Computed properties of BaCd3Se4 (P63/mmc)

BaCd3Se4 was modelled from BaCa3Se4 (P63/mmc) by replacing Ca by Cd.

How was it computed?
Structure relaxed by HSE06 in our DFT code. Relaxed separately: r2SCAN (our DFT code) and the machine-learned potential MACE-MPA-0.

Computing times, on virtual CPUs of a shared Intel Xeon server
Method | k-points | One run
HSE06 (our DFT code) | 7×7×1 | 91 s on 6 CPUs
HSE06 (VASP) | 4×4×1 | not given
r2SCAN (our DFT code) | 7×7×1 | 2.1 min on 1 CPU
r2SCAN+D4 (VASP) | 7×7×1 | not given
TASK (GPAW) | 7×7×1 | not given
PBE0 (VASP) | 4×4×1 | not given
MACE-MPA-0 | n/a | under 1 s on 1 CPU
One run is the wall time to compute the 16-atom cell from scratch, at fixed geometry with those k-points, plus any analysis of its bands, orbitals and charges, which differs between methods. Semilocal runs correct the energies, forces and stresses of HSE06 (VASP) for a coarse k-mesh, and a single run's time leaves them out.

A machine-learned potential finds that this structure, once disturbed, distorts and gains at least 36 meV per atom.

Where are the atoms?
data_BaCd3Se4
_symmetry_space_group_name_H-M 'P63/mmc'
_symmetry_Int_Tables_number 194
_cell_length_a 4.171
_cell_length_b 4.171
_cell_length_c 27.305
_cell_angle_alpha 90
_cell_angle_beta 90
_cell_angle_gamma 120
loop_
_atom_site_label
_atom_site_fract_x
_atom_site_fract_y
_atom_site_fract_z
Cd1 0 0 0
Cd2 0.6667 0.3333 0.1167
Se1 0 0 0.1729
Se2 0.3333 0.6667 0.0583
Ba1 0.3333 0.6667 0.25

What does the calculation predict?
Property | Method and value
Band gap (eV) | HSE06 gives 1.39, r2SCAN gives 1.03
Formation energy (eV/atom) | HSE06 gives −0.973, r2SCAN gives −1.028, MACE-MPA-0 gives −0.821
Volume per atom (Å³) | HSE06 gives 25.71, r2SCAN gives 25.75, MACE-MPA-0 gives 26.64
Harmonic-mean electron mass (m_e) | r2SCAN gives 0.271

In HSE06 the gap is direct; the valence edge is mainly Se p; the conduction edge is mainly Cd s. PBE0 typically makes a semiconductor's gap 0.5 eV too wide. The hybrid PBE0 in the program VASP disagrees on the band gap, giving 2.08 eV. rVV10 in the program VASP disagrees on the band gap, giving 0.46 eV.

What is known of its stability?
At 0 K, PBEsol in our DFT code finds it unstable, with imaginary vibration at the zone centre (down to 32i cm⁻¹).